Relaxed structures: Ru2Nb3N5

In Ru2Nb3N5, every Ru atom was replaced by Zr, Mo or Hf. Each began in the structure of Ru2Nb3N5, and the atoms and the lattice relaxed within its symmetry.

Zr2Nb3N5 (R-3m), unstable to distortion according to a learned potential, relaxed in PBE:
{"group": "R-3m", "cell": {"a": 3.18, "c": 38.692}, "sites": [["N", "3b", 0, 0, 0.5], ["N", "6c", 0, 0, 0.1018], ["N", "6c", 0, 0, 0.3002], ["Nb", "3a", 0, 0, 0], ["Nb", "6c", 0, 0, 0.199], ["Zr", "6c", 0, 0, 0.4005]]}

Hf2Nb3N5 (R-3m), unstable to distortion according to a learned potential, relaxed in PBE:
{"group": "R-3m", "cell": {"a": 3.166, "c": 38.683}, "sites": [["Hf", "6c", 0, 0, 0.4005], ["N", "3b", 0, 0, 0.5], ["N", "6c", 0, 0, 0.1004], ["N", "6c", 0, 0, 0.299], ["Nb", "3a", 0, 0, 0], ["Nb", "6c", 0, 0, 0.1992]]}

Zr2Nb3N5 (R-3m), held on the lattice of Ru2Nb3N5, relaxed in PBE:
{"group": "R-3m", "cell": {"a": 3.202, "c": 35.279}, "sites": [["N", "3b", 0, 0, 0.5], ["N", "6c", 0, 0, 0.1019], ["N", "6c", 0, 0, 0.3004], ["Nb", "3a", 0, 0, 0], ["Nb", "6c", 0, 0, 0.1983], ["Zr", "6c", 0, 0, 0.4002]]}
